Relaxed structures: CdHgTe2

Films of CdHgTe2 with (100) faces were cut to different thicknesses. Each has the bulk's composition, and bare surfaces. Indices refer to the conventional cell of the ordered crystal (Pmn21). On the hexagonal axes of the simpler crystal in which Cd and Hg aren't told apart, (100) is of the type {11-20}. The in-plane lattice was held at the bulk's, and all atoms relaxed.

CdHgTe2 (Pmn21), relaxed in PBEsol (Quantum ESPRESSO):
{"group": "Pmn2_1", "cell": {"a": 4.603, "b": 7.961, "c": 7.556}, "sites": [["Cd", "2a", 0, 0.4172, 0.4997], ["Hg", "2a", 0, 0.0839, 0.9991], ["Te", "2a", 0, 0.0838, 0.6249], ["Te", "2a", 0, 0.418, 0.1263]]}

CdHgTe2 (Pmn21), relaxed in PBEsol+D3 (SIESTA):
{"group": "Pmn2_1", "cell": {"a": 4.581, "b": 7.899, "c": 7.433}, "sites": [["Cd", "2a", 0, 0.4174, 0.5006], ["Hg", "2a", 0, 0.0836, 0.0011], ["Te", "2a", 0, 0.0837, 0.6237], ["Te", "2a", 0, 0.4183, 0.1246]]}

The (100) surface of CdHgTe2 (Pmn21), 4.6 Å film, relaxed in PBEsol (Quantum ESPRESSO):
8
Lattice="7.9612 0 0 0 7.557 0 0 0 15.2929" pbc="T T F"
Te 7.202 1.091 6.242
Te 4.732 4.863 6.25
Hg 7.003 3.638 7.315
Cd 4.952 7.411 7.305
Cd 3.009 3.633 7.988
Hg 0.958 7.417 7.978
Te 3.229 1.085 9.042
Te 0.759 4.869 9.051

The (100) surface of CdHgTe2 (Pmn21), 4.6 Å film, relaxed in PBEsol+D3 (SIESTA):
8
Lattice="7.8997 0 0 0 7.4349 0 0 0 15.2929" pbc="T T F"
Te 7.249 1.042 6.206
Te 4.593 4.794 6.17
Hg 6.857 3.587 7.263
Cd 4.976 7.306 7.301
Cd 2.924 3.588 7.992
Hg 1.043 7.305 8.03
Te 3.307 1.077 9.123
Te 0.651 4.759 9.087

The (100) surface of CdHgTe2 (Pmn21), 6.9 Å film, relaxed in PBEsol (Quantum ESPRESSO):
12
Lattice="7.9612 0 0 0 7.557 0 0 0 17.5857" pbc="T T F"
Te 7.474 0.985 6.307
Te 4.488 4.789 6.325
Hg 6.857 3.578 7.01
Cd 5.076 7.388 7.032
Hg 0.478 0.139 8.793
Te 3.289 1.068 8.793
Cd 3.443 3.942 8.793
Te 0.692 4.823 8.793
Hg 6.857 3.578 10.575
Cd 5.076 7.388 10.554
Te 7.474 0.985 11.279
Te 4.488 4.789 11.261

The (100) surface of CdHgTe2 (Pmn21), 6.9 Å film, relaxed in PBEsol+D3 (SIESTA):
12
Lattice="7.8997 0 0 0 7.4349 0 0 0 17.5857" pbc="T T F"
Te 7.492 0.951 6.26
Te 4.378 4.691 6.281
Hg 6.75 3.505 7.008
Cd 5.097 7.251 7.023
Hg 0.476 0.214 8.793
Te 3.31 1.053 8.793
Cd 3.411 3.937 8.793
Te 0.632 4.75 8.793
Hg 6.75 3.505 10.578
Cd 5.097 7.251 10.562
Te 7.492 0.951 11.326
Te 4.378 4.691 11.305

The (100) surface of CdHgTe2 (Pmn21), 9.2 Å film, relaxed in PBEsol (Quantum ESPRESSO):
16
Lattice="7.9612 0 0 0 7.557 0 0 0 19.8786" pbc="T T F"
Te 7.403 0.979 6.275
Te 4.538 4.777 6.282
Hg 6.863 3.553 7.098
Cd 5.077 7.338 7.141
Hg 0.579 0.08 8.652
Cd 3.393 3.89 8.664
Te 0.69 4.791 8.847
Te 3.291 1.042 8.855
Te 7.271 1.013 11.031
Te 4.67 4.82 11.023
Cd 4.568 0.111 11.215
Hg 7.382 3.858 11.226
Cd 2.884 3.559 12.737
Hg 1.098 7.331 12.781
Te 3.423 0.999 13.597
Te 0.558 4.758 13.603

The (100) surface of CdHgTe2 (Pmn21), 9.2 Å film, relaxed in PBEsol+D3 (SIESTA):
16
Lattice="7.8997 0 0 0 7.4349 0 0 0 19.8786" pbc="T T F"
Te 7.393 0.948 6.21
Te 4.496 4.68 6.267
Hg 6.782 3.45 7.206
Cd 5.121 7.189 7.226
Hg 0.569 0.131 8.626
Cd 3.385 3.863 8.663
Te 3.271 1.031 8.862
Te 0.69 4.731 8.895
Te 7.21 1.013 10.984
Te 4.629 4.748 11.017
Cd 4.515 0.145 11.215
Hg 7.33 3.849 11.253
Cd 2.778 3.472 12.652
Hg 1.117 7.168 12.672
Te 3.404 0.962 13.612
Te 0.507 4.665 13.669
